Crystal record: CaAg2CrF7 (Ima2)

The starting structure is that of Na2MgAlF7 (Ima2), with Al replaced by Cr, Mg replaced by Ca, and Na replaced by Ag.

VASP relaxed the atoms and the lattice in PBE+U, with PBE PAW potentials (F, Ca_pv, Cr_pv, Ag), a 520 eV cutoff, Gaussian smearing of 0.05 eV, U = 3.7 eV on Cr d and 4×4×4 k-points along the computed cell's own vectors. r2SCAN was run once at that geometry, with no U, from the same starting spins. Its potential for Cr has the 3p shell in the core. The spins are collinear and spin–orbit coupling is left out, so no moment has an orbital part. An atom's moment is the part within a sphere round it, so the atoms' moments needn't add up to the cell's. In a test, such moments on V to Ni lay typically 0.2 to 0.4 μB from measured ordered moments. In a test, a search of spin orders like the one below ended with antiparallel spins for three in four known antiferromagnets, and with parallel ones for seven in eight ferromagnets.

Computing times, on virtual CPUs of a shared Intel Xeon server
Method | k-points | Work | Runs | Total CPU time
PBE+U (VASP) | 4×4×4 | 1 cell of 22 atoms, relaxed | 3 | 2.7 h
r2SCAN (VASP) | 4×4×4 | 1 cell of 22 atoms, fixed geometry | 1 | 3.3 h
A total includes any relaxation, mostly from another method's geometry, and further runs for band edges, spin states, other properties or references, whose cells and meshes can differ.

The PBE+U formation energy is against the pure elements, each relaxed by the same method but with no U on Cr. It includes the fitted corrections of Wang et al. (2021) that the Materials Project uses: −0.462 eV for each F and −1.999 eV for each Cr. In a test on known compounds, such values lay typically 0.05 eV per atom from measured enthalpies, and over 0.18 in one case of ten. It doesn't show whether the crystal is stable against other compounds.

The crystal is orthorhombic, Ima2 (No. 46), with a = 11.243 Å, b = 7.856 Å, c = 7.913 Å. These and the sites are of the conventional cell, and the computed one has 22 atoms.

Element | Site | Position | Spin moment in PBE+U (μB) | Spin moment in r2SCAN (μB)
F | 8c | 0.1143, 0.5561, 0.0792 | 0.00 | 0.01
F | 8c | 0.6112, 0.0580, 0.2252 | 0.00 | 0.01
F | 4b | 1/4, 0.6125, 0.3917 | 0.00 | 0.00
F | 8c | 0.0712, 0.2297, 0.4006 | 0.00 | 0.00
Ca | 4b | 3/4, 0.2423, 0.1444 | 0.00 | 0.00
Cr | 4a | 0, 0, 0.4031 | 2.92 | 2.87
Ag | 4b | 1/4, 0.3256, 0.2463 | 0.00 | 0.00
Ag | 4a | 0, 0, 0.9293 | 0.00 | 0.00

Net spin moment of the 22-atom cell: PBE+U gives 6.00 μB, r2SCAN gives 6.00 μB
Formation energy: PBE+U gives −2.703 eV/atom
Volume: PBE+U gives 15.89 Å³ per atom

In PBE+U the state given has parallel spins, and a gap at the computed k-points. Its spins started with sizes of 4 μB on Cr. The crystal was first relaxed from a start with parallel spins, and one other pattern of signs was then tried at that geometry. The first state is the one given. The other had antiparallel spins that cancel, and lay within 1 meV per atom of Cr of it, above or below. So small a difference leaves the true order open. The relaxation kept the symmetry of the atoms and their starting spins. Any distortions of under 0.02 Å were then averaged out.